Relaxed structures: TaW

The crystal structure of TaW was changed from Amm2 to Cmmm, CsCl type or CuPt type. The composition was held, and the atoms and the lattice relaxed within each structure's symmetry.

TaW (Amm2), relaxed in PBE (VASP):
{"group": "Amm2", "cell": {"a": 4.627, "b": 3.227, "c": 13.716}, "sites": [["Ta", "2a", 0, 0, 0.666], ["Ta", "2b", 0.5, 0, 0.1706], ["Ta", "2b", 0.5, 0, 0.4972], ["W", "2a", 0, 0, 0.3361], ["W", "2a", 0, 0, 0.997], ["W", "2b", 0.5, 0, 0.8331]]}

TaW (R-3m), unstable to distortion according to a learned potential, relaxed in PBE (VASP):
{"group": "R-3m", "cell": {"a": 2.848, "c": 15.038}, "sites": [["Ta", "3a", 0, 0, 0], ["W", "3b", 0, 0, 0.5]]}
